Relaxed structures: FeNi5

In FeNi5, every Ni atom was replaced by Co or Pt. Each began in the structure of FeNi5, and the atoms and the lattice relaxed within its symmetry.

FeCo5 (P-3m1), spin-polarized, relaxed in PBE (VASP):
{"group": "P-3m1", "cell": {"a": 2.498, "c": 12.236}, "sites": [["Co", "1a", 0, 0, 0], ["Co", "2d", "1/3", "2/3", 0.1657], ["Co", "2d", "1/3", "2/3", 0.6697], ["Fe", "1b", 0, 0, 0.5]]}
